Relaxed structures: WRu2Si

In WRu2Si, every W atom was replaced by V, Mo or Ta. Each began in the structure of WRu2Si, and the atoms and the lattice relaxed within its symmetry.

WRu2Si (P4/mmm), relaxed in SCAN+rVV10 (VASP):
{"group": "P4/mmm", "cell": {"a": 2.844, "c": 6.553}, "sites": [["Ru", "2g", 0, 0, 0.2811], ["Si", "1d", 0.5, 0.5, 0.5], ["W", "1c", 0.5, 0.5, 0]]}

VRu2Si (P4/mmm), relaxed in SCAN+rVV10 (VASP):
{"group": "P4/mmm", "cell": {"a": 2.901, "c": 5.979}, "sites": [["Ru", "2g", 0, 0, 0.2646], ["Si", "1d", 0.5, 0.5, 0.5], ["V", "1c", 0.5, 0.5, 0]]}

MoRu2Si (P4/mmm), relaxed in SCAN+rVV10 (VASP):
{"group": "P4/mmm", "cell": {"a": 2.851, "c": 6.521}, "sites": [["Mo", "1c", 0.5, 0.5, 0], ["Ru", "2g", 0, 0, 0.2811], ["Si", "1d", 0.5, 0.5, 0.5]]}

TaRu2Si (P4/mmm), relaxed in SCAN+rVV10 (VASP):
{"group": "P4/mmm", "cell": {"a": 2.926, "c": 6.4}, "sites": [["Ru", "2g", 0, 0, 0.281], ["Si", "1d", 0.5, 0.5, 0.5], ["Ta", "1c", 0.5, 0.5, 0]]}

TaRu2Si (P4/mmm), held on the lattice of WRu2Si, relaxed in SCAN+rVV10 (VASP):
{"group": "P4/mmm", "cell": {"a": 2.844, "c": 6.552}, "sites": [["Ru", "2g", 0, 0, 0.2822], ["Si", "1d", 0.5, 0.5, 0.5], ["Ta", "1c", 0.5, 0.5, 0]]}
